Crystal record: Zr3CrSi4C8 (P1)

Zr3CrSi4C8 was built from TaSiC2 (Cm; itself made from SiC by substitution) by replacing 75% of the Ta by Zr in an ordered pattern, then replacing Ta by Cr.

GPAW relaxed the cell in PBEsol, with GPAW's PBE PAW data sets, plane waves to 550 eV, Gaussian smearing of 0.1 eV. That geometry also served for r2SCAN (VASP). A copy was also relaxed with the machine-learned potential SevenNet-l3i5.

Computing times, on virtual CPUs of a shared Intel Xeon server
Method | k-points | One run
PBEsol (GPAW) | 6×6×5 | 10 min on 8 CPUs
r2SCAN (VASP) | 6×6×5 | not given
TM (VASP) | 6×6×5 | not given
SevenNet-l3i5 | n/a | 1.2 s on 1 CPU
PBEsol+DMFT (w2dynamics) | 6×6×6 | not given
One run is the wall time to compute the 16-atom cell from scratch, at fixed geometry with those k-points, plus any analysis of its bands, orbitals and charges, which differs between methods. DMFT's k-points and times are for primitive cells, which can have fewer atoms, and one run covers its bands and all the iterations of its loop.

The formation energy's elemental references include diamond-cubic C. The spins were started parallel, and another order may lie lower.

Property | Method and value
Formation energy (eV/atom) | SevenNet-l3i5 gives −0.056
Spin moment per atom (μB) | PBEsol gives 0.03, r2SCAN gives 0.11
Volume per atom (Å³) | PBEsol gives 12.00, SevenNet-l3i5 gives 12.48
Bulk modulus (GPa) | SevenNet-l3i5 gives 181

It has no band gap in PBEsol, and the states at the Fermi level are mainly Cr d and Zr d. Dynamical mean-field theory (PBEsol+DMFT in w2dynamics; U = 4.5 eV and J = 0.7 eV on Cr d) describes the paramagnet at 600 K. Such results depend on U and J. The paramagnet is a Fermi liquid. It has a mass enhancement of 1.3 and no large unscreened d moment.

At 0 K, SevenNet-l3i5 finds no imaginary vibration at the zone centre.

The crystal is triclinic (P1). Its primitive cell in POSCAR format:
Zr3CrSi4C8
1.0
5.639 1.6387 -0.4812
2.7763 1.6352 4.9711
-0.005 -6.5375 0.0015
C Si Zr Cr
8 4 3 1
Direct
0.8288 0.0716 0.2312
0.8391 0.0886 0.7274
0.4159 0.0037 0.852
0.3812 0.0382 0.3585
0.2545 0.6479 0.9785
0.2137 0.6425 0.4644
0.8399 0.5574 0.1222
0.8268 0.562 0.5704
0.5985 0.8998 0.129
0.6104 0.9097 0.6262
0.1748 0.8384 0.2526
0.1852 0.8264 0.7552
0.6303 0.3044 0.9904
0.6101 0.3108 0.4743
0.0503 0.3852 0.8542
0.0403 0.4134 0.3634